Zr2Ir3In2 (R-3m)

The starting structure is a calculated one from the Alexandria database (agm005558857).

How was it computed?
Structure relaxed by r2SCAN in our DFT code. Relaxed separately: PBEsol (our DFT code), the machine-learned potential SevenNet-0 and the hybrid HSEsol (our DFT code).

Computing times, on virtual CPUs of a shared AMD EPYC server
Method | k-points | One run
r2SCAN (our DFT code) | 9×9×9 | 68 s on 1 CPU
r2SCAN (VASP) | 9×9×9 | not given
PBEsol (our DFT code) | 9×9×9 | 36 s on 1 CPU
MVS (VASP) | 9×9×9 | not given
r2SCAN+SOC (our DFT code) | 9×9×9 | 1.7 min on 2 CPUs
HSEsol (our DFT code) | 9×9×9 | 65 s on 12 CPUs
HSE06 (our DFT code) | 9×9×9 | 48 s on 16 CPUs
SevenNet-0 | n/a | under 1 s on 1 CPU
One run is the wall time to compute the 7-atom cell from scratch, at fixed geometry with those k-points, plus any analysis of its bands, orbitals and charges, which differs between methods.

HSEsol tends to make a metal's bands too wide and its moments too large, so a GGA is often nearer to measurement. HSEsol is HSE06's screened hybrid on PBEsol in place of PBE. The density of states is a broadened average over interpolated bands, and can be 20% or more from the value at the Fermi level itself.

Where are the atoms?
Trigonal, R-3m (No. 166, hexagonal axes), with a = 4.609 Å, c = 21.790 Å
Zr 6c (0, 0, 0.3822)
In 6c (0, 0, 0.1300)
Ir 3a (0, 0, 0), 6c (0, 0, 0.2570)

What does the calculation predict?
Method | Formation energy (eV/atom) | Bulk modulus (GPa) | Density of states within 0.4 eV of E_F (states/eV per atom) | Shear modulus (GPa)
r2SCAN | −0.731 | n/a | 0.30 | n/a
PBEsol | −0.607 | 165 | 0.35 | 54
SevenNet-0 | −0.635 | 135 | n/a | 27
HSEsol | n/a | n/a | 0.22 | n/a

What is known of its stability?
At 0 K, PBEsol finds no imaginary vibration at the zone centre.